Relaxed structures: ZrRhSb

In ZrRhSb, every Sb atom was replaced by P or Bi. Each began in the structure of ZrRhSb, and the atoms and the lattice relaxed within its symmetry.

ZrRhSb (F-43m), relaxed in r2SCAN (our DFT code):
{"group": "F-43m", "cell": {"a": 6.297}, "sites": [["Rh", "4c", 0.25, 0.25, 0.25], ["Sb", "4b", 0, 0, 0.5], ["Zr", "4a", 0, 0, 0]]}

ZrRhSb (F-43m), relaxed in PBEsol+SOC (VASP):
{"group": "F-43m", "cell": {"a": 6.253}, "sites": [["Rh", "4c", 0.25, 0.25, 0.25], ["Sb", "4b", 0, 0, 0.5], ["Zr", "4a", 0, 0, 0]]}

ZrRhSb (F-43m), relaxed in MS0 (VASP):
{"group": "F-43m", "cell": {"a": 6.269}, "sites": [["Rh", "4c", 0.25, 0.25, 0.25], ["Sb", "4b", 0, 0, 0.5], ["Zr", "4a", 0, 0, 0]]}

ZrRhSb (F-43m), relaxed in BLYP (SIESTA):
{"group": "F-43m", "cell": {"a": 6.448}, "sites": [["Rh", "4c", 0.25, 0.25, 0.25], ["Sb", "4b", 0, 0, 0.5], ["Zr", "4a", 0, 0, 0]]}

ZrRhP (F-43m), relaxed in PBEsol (our DFT code):
{"group": "F-43m", "cell": {"a": 5.919}, "sites": [["P", "4b", 0, 0, 0.5], ["Rh", "4c", 0.25, 0.25, 0.25], ["Zr", "4a", 0, 0, 0]]}

ZrRhP (F-43m), relaxed in PBEsol+SOC (VASP):
{"group": "F-43m", "cell": {"a": 5.922}, "sites": [["P", "4b", 0, 0, 0.5], ["Rh", "4c", 0.25, 0.25, 0.25], ["Zr", "4a", 0, 0, 0]]}

ZrRhP (F-43m), relaxed in MS0 (VASP):
{"group": "F-43m", "cell": {"a": 5.955}, "sites": [["P", "4b", 0, 0, 0.5], ["Rh", "4c", 0.25, 0.25, 0.25], ["Zr", "4a", 0, 0, 0]]}

ZrRhP (F-43m), relaxed in BLYP (SIESTA):
{"group": "F-43m", "cell": {"a": 6.098}, "sites": [["P", "4b", 0, 0, 0.5], ["Rh", "4c", 0.25, 0.25, 0.25], ["Zr", "4a", 0, 0, 0]]}

ZrRhBi (F-43m), relaxed in PBEsol (our DFT code):
{"group": "F-43m", "cell": {"a": 6.361}, "sites": [["Bi", "4b", 0, 0, 0.5], ["Rh", "4c", 0.25, 0.25, 0.25], ["Zr", "4a", 0, 0, 0]]}

ZrRhBi (F-43m), relaxed in PBEsol+SOC (VASP):
{"group": "F-43m", "cell": {"a": 6.365}, "sites": [["Bi", "4b", 0, 0, 0.5], ["Rh", "4c", 0.25, 0.25, 0.25], ["Zr", "4a", 0, 0, 0]]}

ZrRhBi (F-43m), relaxed in MS0 (VASP):
{"group": "F-43m", "cell": {"a": 6.378}, "sites": [["Bi", "4b", 0, 0, 0.5], ["Rh", "4c", 0.25, 0.25, 0.25], ["Zr", "4a", 0, 0, 0]]}

ZrRhBi (F-43m), relaxed in BLYP (SIESTA):
{"group": "F-43m", "cell": {"a": 6.574}, "sites": [["Bi", "4b", 0, 0, 0.5], ["Rh", "4c", 0.25, 0.25, 0.25], ["Zr", "4a", 0, 0, 0]]}

ZrRhBi (F-43m), held on the lattice of ZrRhSb, relaxed in r2SCAN (our DFT code):
{"group": "F-43m", "cell": {"a": 6.297}, "sites": [["Bi", "4b", 0, 0, 0.5], ["Rh", "4c", 0.25, 0.25, 0.25], ["Zr", "4a", 0, 0, 0]]}

ZrRhBi (F-43m), held on the lattice of ZrRhSb, relaxed in PBEsol (our DFT code):
{"group": "F-43m", "cell": {"a": 6.251}, "sites": [["Bi", "4b", 0, 0, 0.5], ["Rh", "4c", 0.25, 0.25, 0.25], ["Zr", "4a", 0, 0, 0]]}

ZrRhBi (F-43m), held on the lattice of ZrRhSb, relaxed in PBEsol+SOC (VASP):
{"group": "F-43m", "cell": {"a": 6.253}, "sites": [["Bi", "4b", 0, 0, 0.5], ["Rh", "4c", 0.25, 0.25, 0.25], ["Zr", "4a", 0, 0, 0]]}

ZrRhBi (F-43m), held on the lattice of ZrRhSb, relaxed in MS0 (VASP):
{"group": "F-43m", "cell": {"a": 6.269}, "sites": [["Bi", "4b", 0, 0, 0.5], ["Rh", "4c", 0.25, 0.25, 0.25], ["Zr", "4a", 0, 0, 0]]}

ZrRhBi (F-43m), held on the lattice of ZrRhSb, relaxed in BLYP (SIESTA):
{"group": "F-43m", "cell": {"a": 6.448}, "sites": [["Bi", "4b", 0, 0, 0.5], ["Rh", "4c", 0.25, 0.25, 0.25], ["Zr", "4a", 0, 0, 0]]}
